Relaxed structures: Mo2SeTe3

In Mo2SeTe3, every Mo atom was replaced by Sn or W. Each began in the structure of Mo2SeTe3, and the atoms and the lattice relaxed within its symmetry.

Mo2SeTe3 (P-6m2), relaxed in rev-vdW-DF2 (Quantum ESPRESSO) (doubtful):
{"group": "P-6m2", "cell": {"a": 3.479, "c": 27.819}, "sites": [["Mo", "1a", 0, 0, 0], ["Mo", "1b", 0, 0, 0.5], ["Mo", "2h", "1/3", "2/3", 0.2421], ["Se", "2g", 0, 0, 0.1848], ["Te", "2g", 0, 0, 0.3084], ["Te", "2h", "1/3", "2/3", 0.0659], ["Te", "2h", "1/3", "2/3", 0.4341]]}

Mo2SeTe3 (P-6m2), relaxed in LDA (SIESTA):
{"group": "P-6m2", "cell": {"a": 3.441, "c": 26.856}, "sites": [["Mo", "1a", 0, 0, 0], ["Mo", "1b", 0, 0, 0.5], ["Mo", "2h", "1/3", "2/3", 0.2424], ["Se", "2g", 0, 0, 0.1827], ["Te", "2g", 0, 0, 0.311], ["Te", "2h", "1/3", "2/3", 0.0682], ["Te", "2h", "1/3", "2/3", 0.4318]]}

Sn2SeTe3 (P-6m2), unstable to distortion according to a learned potential, relaxed in rev-vdW-DF2 (Quantum ESPRESSO):
{"group": "P-6m2", "cell": {"a": 4.103, "c": 24.524}, "sites": [["Se", "2g", 0, 0, 0.1738], ["Sn", "1a", 0, 0, 0], ["Sn", "1b", 0, 0, 0.5], ["Sn", "2h", "1/3", "2/3", 0.242], ["Te", "2g", 0, 0, 0.3235], ["Te", "2h", "1/3", "2/3", 0.0777], ["Te", "2h", "1/3", "2/3", 0.4207]]}

Sn2SeTe3 (P-6m2), unstable to distortion according to a learned potential, relaxed in LDA (SIESTA):
{"group": "P-6m2", "cell": {"a": 4.041, "c": 24.209}, "sites": [["Se", "2g", 0, 0, 0.1723], ["Sn", "1a", 0, 0, 0], ["Sn", "1b", 0, 0, 0.5], ["Sn", "2h", "1/3", "2/3", 0.2418], ["Te", "2g", 0, 0, 0.3235], ["Te", "2h", "1/3", "2/3", 0.0786], ["Te", "2h", "1/3", "2/3", 0.42]]}

W2SeTe3 (P-6m2), relaxed in rev-vdW-DF2 (Quantum ESPRESSO) (doubtful):
{"group": "P-6m2", "cell": {"a": 3.48, "c": 27.91}, "sites": [["Se", "2g", 0, 0, 0.1851], ["Te", "2g", 0, 0, 0.3088], ["Te", "2h", "1/3", "2/3", 0.0659], ["Te", "2h", "1/3", "2/3", 0.434], ["W", "1a", 0, 0, 0], ["W", "1b", 0, 0, 0.5], ["W", "2h", "1/3", "2/3", 0.2425]]}

W2SeTe3 (P-6m2), relaxed in LDA (SIESTA):
{"group": "P-6m2", "cell": {"a": 3.435, "c": 26.896}, "sites": [["Se", "2g", 0, 0, 0.1828], ["Te", "2g", 0, 0, 0.3115], ["Te", "2h", "1/3", "2/3", 0.0685], ["Te", "2h", "1/3", "2/3", 0.4315], ["W", "1a", 0, 0, 0], ["W", "1b", 0, 0, 0.5], ["W", "2h", "1/3", "2/3", 0.2427]]}

Sn2SeTe3 (P-6m2), held on the lattice of Mo2SeTe3, relaxed in rev-vdW-DF2 (Quantum ESPRESSO) (doubtful):
{"group": "P-6m2", "cell": {"a": 3.48, "c": 27.82}, "sites": [["Se", "2g", 0, 0, 0.1729], ["Sn", "1a", 0, 0, 0], ["Sn", "1b", 0, 0, 0.5], ["Sn", "2h", "1/3", "2/3", 0.2368], ["Te", "2g", 0, 0, 0.324], ["Te", "2h", "1/3", "2/3", 0.0822], ["Te", "2h", "1/3", "2/3", 0.4164]]}

Sn2SeTe3 (P-6m2), held on the lattice of Mo2SeTe3, relaxed in LDA (SIESTA):
{"group": "P-6m2", "cell": {"a": 3.441, "c": 26.855}, "sites": [["Se", "2g", 0, 0, 0.1703], ["Sn", "1a", 0, 0, 0], ["Sn", "1b", 0, 0, 0.5], ["Sn", "2h", "1/3", "2/3", 0.2381], ["Te", "2g", 0, 0, 0.3258], ["Te", "2h", "1/3", "2/3", 0.0844], ["Te", "2h", "1/3", "2/3", 0.4151]]}
